Monoclinic CrFe3 from first principles

This crystal was derived from MnFe3 (R-3m; itself made from Fe by substitution) by replacing Mn by Cr.

PBE: plane-wave DFT (VASP), gave the structure
MACE-MPA-0: machine-learned potential, relaxed for itself

Computing times, on virtual CPUs of a shared server
Method | k-points | One run
PBE (VASP) | 16×9×5 | 3.3 min on 8 CPUs
MACE-MPA-0 | n/a | under 1 s on 1 CPU
One run is the wall time to compute the 8-atom cell from scratch, at fixed geometry with those k-points, plus any analysis of its bands, orbitals and charges, which differs between methods.

The density of states is a broadened average over interpolated bands, and can be 20% or more from the value at the Fermi level itself. Bulk CrFe3 was computed with one antiparallel order, which can lower its symmetry. At its relaxed geometry under PBE, the parallel order ends about 40 meV per magnetic atom higher, and no other order was tried.

{"space_group": "C2/m (No. 12)", "abc_angstrom": [4.43, 2.432, 8.252], "angles": [90, 97.58, 90], "sites": [["Cr", "2a", 0, 0, 0], ["Fe", "4i", 0.2525, 0, 0.7472], ["Fe", "2d", 0, 0.5, 0.5]]}

Method | Formation energy (eV/atom) | Volume per atom (Å³) | Density of states within 0.4 eV of E_F (states/eV per atom)
PBE | 0.134 | 11.02 | 1.27
MACE-MPA-0 | 0.147 | 11.43 | n/a

It has no band gap in PBE, and the states at the Fermi level are mainly Fe d and Cr d.

At 0 K, MACE-MPA-0 finds it unstable, with imaginary vibration at the zone centre (down to 32i cm⁻¹). In PBE it is unstable against its elements.